Relaxed structures: V5Ge

Films of V5Ge with (010) faces were cut to different thicknesses. Each has the bulk's composition, and bare surfaces. The in-plane lattice was held at the bulk's, and all atoms relaxed.

The (010) surface of V5Ge (Cmmm), 6.1 Å film, relaxed in r2SCAN:
6
Lattice="3.1451 0 0 0 4.1308 0 0 0 17.2468" pbc="T T F"
V 0 0 6.543
V 1.573 2.065 6.702
Ge 1.573 0 8.623
V 0 2.065 8.623
V 1.573 2.065 10.545
V 0 0 10.704

The (010) surface of V5Ge (Cmmm), 6.1 Å film, relaxed in PBEsol:
6
Lattice="3.1056 0 0 0 4.1169 0 0 0 17.2468" pbc="T T F"
V 0 0 6.542
V 1.553 2.058 6.695
Ge 1.553 0 8.623
V 0 2.058 8.623
V 1.553 2.058 10.552
V 0 0 10.704

The (010) surface of V5Ge (Cmmm), 12.2 Å film, relaxed in r2SCAN:
12
Lattice="3.1451 0 0 0 4.1308 0 0 0 23.367" pbc="T T F"
V 0 0 6.548
V 1.573 2.065 6.68
Ge 1.573 0 8.631
V 0 2.065 8.552
V 1.573 2.065 10.586
V 0 0 10.735
V 0 2.065 12.632
V 1.573 0 12.781
Ge 1.573 2.065 14.736
V 0 0 14.815
V 1.573 0 16.687
V 0 2.065 16.819

The (010) surface of V5Ge (Cmmm), 12.2 Å film, relaxed in PBEsol:
12
Lattice="3.1056 0 0 0 4.1169 0 0 0 23.367" pbc="T T F"
V 0 0 6.564
V 1.553 2.058 6.688
Ge 1.553 0 8.641
V 0 2.058 8.567
V 1.553 2.058 10.595
V 0 0 10.746
V 0 2.058 12.621
V 1.553 0 12.772
Ge 1.553 2.058 14.726
V 0 0 14.8
V 1.553 0 16.679
V 0 2.058 16.803

The (010) surface of V5Ge (Cmmm), 18.4 Å film, relaxed in r2SCAN:
18
Lattice="3.1451 0 0 0 4.1308 0 0 0 29.4871" pbc="T T F"
V 0 0 6.53
V 1.573 2.065 6.664
V 0 2.065 8.537
Ge 1.573 0 8.616
V 1.573 2.065 10.57
V 0 0 10.722
V 0 2.065 12.621
V 1.573 0 12.766
V 0 0 14.744
Ge 1.573 2.065 14.744
V 1.573 0 16.721
V 0 2.065 16.866
V 0 0 18.765
V 1.573 2.065 18.917
Ge 1.573 0 20.871
V 0 2.065 20.95
V 1.573 2.065 22.823
V 0 0 22.957

The (010) surface of V5Ge (Cmmm), 18.4 Å film, relaxed in PBEsol:
18
Lattice="3.1056 0 0 0 4.1169 0 0 0 29.4871" pbc="T T F"
V 0 0 6.567
V 1.553 2.058 6.686
Ge 1.553 0 8.645
V 0 2.058 8.564
V 1.553 2.058 10.592
V 0 0 10.749
V 0 2.058 12.622
V 1.553 0 12.767
V 0 0 14.744
Ge 1.553 2.058 14.744
V 1.553 0 16.72
V 0 2.058 16.865
V 0 0 18.738
V 1.553 2.058 18.895
Ge 1.553 0 20.843
V 0 2.058 20.923
V 1.553 2.058 22.801
V 0 0 22.92
